Relaxed structures: MoRh2Al

In MoRh2Al, every Mo atom was replaced by Nb or W. Each began in the structure of MoRh2Al, and the atoms and the lattice relaxed within its symmetry.

MoRh2Al (P4/mmm), relaxed in r2SCAN+rVV10:
{"group": "P4/mmm", "cell": {"a": 2.817, "c": 6.931}, "sites": [["Al", "1d", 0.5, 0.5, 0.5], ["Mo", "1c", 0.5, 0.5, 0], ["Rh", "2g", 0, 0, 0.2696]]}

NbRh2Al (P4/mmm), relaxed in r2SCAN+rVV10:
{"group": "P4/mmm", "cell": {"a": 2.88, "c": 6.908}, "sites": [["Al", "1d", 0.5, 0.5, 0.5], ["Nb", "1c", 0.5, 0.5, 0], ["Rh", "2g", 0, 0, 0.2756]]}

WRh2Al (P4/mmm), relaxed in r2SCAN+rVV10:
{"group": "P4/mmm", "cell": {"a": 2.815, "c": 6.959}, "sites": [["Al", "1d", 0.5, 0.5, 0.5], ["Rh", "2g", 0, 0, 0.2696], ["W", "1c", 0.5, 0.5, 0]]}

NbRh2Al (P4/mmm), held on the lattice of MoRh2Al, relaxed in r2SCAN:
{"group": "P4/mmm", "cell": {"a": 2.823, "c": 6.949}, "sites": [["Al", "1d", 0.5, 0.5, 0.5], ["Nb", "1c", 0.5, 0.5, 0], ["Rh", "2g", 0, 0, 0.2754]]}

NbRh2Al (P4/mmm), held on the lattice of MoRh2Al, relaxed in PBEsol:
{"group": "P4/mmm", "cell": {"a": 2.809, "c": 6.942}, "sites": [["Al", "1d", 0.5, 0.5, 0.5], ["Nb", "1c", 0.5, 0.5, 0], ["Rh", "2g", 0, 0, 0.2737]]}

NbRh2Al (P4/mmm), held on the lattice of MoRh2Al, relaxed in r2SCAN+rVV10:
{"group": "P4/mmm", "cell": {"a": 2.817, "c": 6.93}, "sites": [["Al", "1d", 0.5, 0.5, 0.5], ["Nb", "1c", 0.5, 0.5, 0], ["Rh", "2g", 0, 0, 0.2755]]}
